Relaxed structures: Be3ZnO4

Films of Be3ZnO4 with (110) faces were cut to different thicknesses. Each has the bulk's composition, and bare surfaces. Indices refer to the conventional cell of the ordered crystal (Amm2). The in-plane lattice was held at the bulk's, and all atoms relaxed.

The (110) surface of Be3ZnO4 (Amm2), 3.9 Å film, relaxed in PBEsol (VASP):
24
Lattice="7.1975 0 0 0 7.2767 0 0 0 16.5859" pbc="T T F"
O 6.968 3.645 6.398
Be 6.906 5.135 6.503
O 5.9 6.265 6.679
O 1.108 5.897 7.033
Be 7.188 7.066 7.015
Be 6.401 2.469 7.141
O 0.073 1.24 7.383
Zn 1.352 3.901 7.637
O 3.292 0.174 8.23
Be 3.797 1.544 8.177
O 2.634 2.576 8.293
O 5.092 2.576 8.293
Be 2.236 6.214 8.293
Zn 4.833 6.214 8.293
Be 3.797 3.607 8.409
O 3.292 4.978 8.356
Zn 1.352 1.25 8.949
O 0.073 3.911 9.202
Be 6.401 2.682 9.445
Be 7.188 5.362 9.571
O 1.108 6.531 9.553
O 5.9 6.163 9.907
Be 6.906 0.016 10.083
O 6.968 1.506 10.188

The (110) surface of Be3ZnO4 (Amm2), 5.1 Å film, relaxed in PBEsol (VASP):
32
Lattice="7.1975 0 0 0 7.2767 0 0 0 17.8708" pbc="T T F"
O 7.074 1.983 6.582
O 6.067 6.766 6.715
Be 0.027 5.796 6.938
Zn 1.36 3.027 7.053
Be 7.159 0.565 7.279
Be 6.181 2.983 7.331
O 1.201 6.731 7.272
O 7.098 4.334 7.517
O 3.296 4.994 7.866
Zn 4.782 6.202 7.897
O 4.941 2.615 8.21
Be 2.319 6.236 8.244
Be 3.728 1.547 8.38
O 2.519 2.526 8.379
Be 3.595 3.707 8.653
O 3.431 0.11 8.808
O 7.03 0.871 9.063
Be 7.194 4.551 9.218
O 6.118 5.732 9.491
Be 0.129 6.711 9.491
Be 5.918 2.022 9.626
O 1.342 5.643 9.66
Zn 1.184 2.056 9.974
O 6.894 3.264 10.005
O 3.499 3.924 10.354
Be 2.582 5.276 10.539
Be 3.56 0.416 10.592
O 4.8 1.527 10.599
Zn 4.959 5.231 10.817
Be 3.626 2.462 10.933
O 2.468 1.492 11.156
O 3.475 6.275 11.289

The (110) surface of Be3ZnO4 (Amm2), 6.4 Å film, relaxed in PBEsol (VASP):
40
Lattice="7.1975 0 0 0 7.2767 0 0 0 19.1558" pbc="T T F"
O 0.071 2.1 6.743
O 6.013 6.916 6.807
Zn 1.467 3.445 7.016
Be 7.162 5.929 6.961
O 1.217 6.786 7.189
Be 0.022 0.632 7.353
Be 6.26 3.03 7.377
O 7.01 4.457 7.527
O 3.179 4.983 7.804
Zn 4.769 6.142 7.969
Be 3.798 1.547 8.211
O 2.612 2.53 8.209
O 5.045 2.563 8.298
Be 2.172 6.206 8.282
Be 3.54 3.777 8.72
O 3.486 0.167 8.83
O 7.032 0.823 9.143
Be 7.098 4.665 9.233
Zn 1.314 2.044 9.578
Be 6.005 2.044 9.578
O 1.23 5.682 9.578
O 5.89 5.682 9.578
Be 7.098 6.7 9.922
O 7.032 3.265 10.013
O 3.486 3.921 10.326
Be 3.54 0.311 10.436
O 5.045 1.525 10.858
O 2.612 1.558 10.947
Be 3.798 2.541 10.945
Be 2.172 5.159 10.874
Zn 4.769 5.223 11.187
O 3.179 6.382 11.351
O 7.01 6.908 11.629
Be 6.26 1.058 11.778
Be 0.022 3.457 11.803
O 1.217 4.579 11.967
Zn 1.467 0.643 12.14
Be 7.162 5.436 12.194
O 6.013 4.449 12.348
O 0.071 1.989 12.413
